Computed properties of SrMn2F6 (P-31m)

The starting structure is a calculated one from the Alexandria database (agm005711662).

The DFT code relaxed the cell in HSE06, with the DFT code's soft PAW datasets, plane waves to 420 eV, Gaussian smearing of 0.02 eV. A copy was also relaxed with r2SCAN and the machine-learned potential PET-OMat-S.

Computing times, on virtual CPUs of a shared AMD EPYC server
Method | k-points | One run
HSE06 | 5×5×5 | 91 s on 4 CPUs
r2SCAN | 5×5×5 | 56 s on 1 CPU
r2SCAN+rVV10 | 5×5×5 | 36 s on 1 CPU
HISS | 3×3×3 | 76 s on 1 CPU
PET-OMat-S | n/a | under 1 s on 1 CPU
PBEsol+DMFT (w2dynamics) | 6×8×8 | not given
One run is the wall time to compute the 9-atom cell from scratch, at fixed geometry with those k-points, plus any analysis of its bands, orbitals and charges, which differs between methods. DMFT's k-points and times are for primitive cells, which can have fewer atoms, and one run covers its bands and all the iterations of its loop.

The formation energy's elemental references include antiferromagnetic fcc Mn. Bulk SrMn2F6 was computed with parallel spins. At its relaxed geometry under PBEsol, the lower of two antiparallel starts ends within 15 meV per magnetic atom, so the true order is left open.

data_SrMn2F6
_symmetry_space_group_name_H-M 'P-31m'
_symmetry_Int_Tables_number 162
_cell_length_a 5.567
_cell_length_b 5.567
_cell_length_c 5.171
_cell_angle_alpha 90
_cell_angle_beta 90
_cell_angle_gamma 120
loop_
_atom_site_label
_atom_site_fract_x
_atom_site_fract_y
_atom_site_fract_z
F1 0 0.3549 0.2817
Mn1 0.3333 0.6667 0.5
Sr1 0 0 0

Sr has 6 F at 2.45 Å; Mn has 6 F at 2.12 Å.

Property | Method and value
Band gap (eV) | HSE06 gives 4.65, r2SCAN gives 2.74
Formation energy (eV/atom) | HSE06 gives −3.283, r2SCAN gives −3.316
Spin moment per atom (μB) | HSE06 gives 1.11, r2SCAN gives 1.11
Volume per atom (Å³) | HSE06 gives 15.42, r2SCAN gives 15.19, PET-OMat-S gives 15.89
Bulk modulus (GPa) | PET-OMat-S gives 60
Harmonic-mean electron mass (m_e) | r2SCAN gives 0.538

Dynamical mean-field theory (PBEsol+DMFT in w2dynamics; U = 6.8 eV and J = 0.76 eV on Mn d; a static U of 12 eV on F p) describes the paramagnet at 600 K. Such results depend on U and J, and a gap is typically 0.6 eV off. The paramagnet is an insulator, whose gap is set by a wide band with few states. It has a gap of about 6.5 eV and unscreened d moments of up to 4.9 μB.

At 0 K, PBEsol in a DFT program finds no imaginary vibration at the zone centre.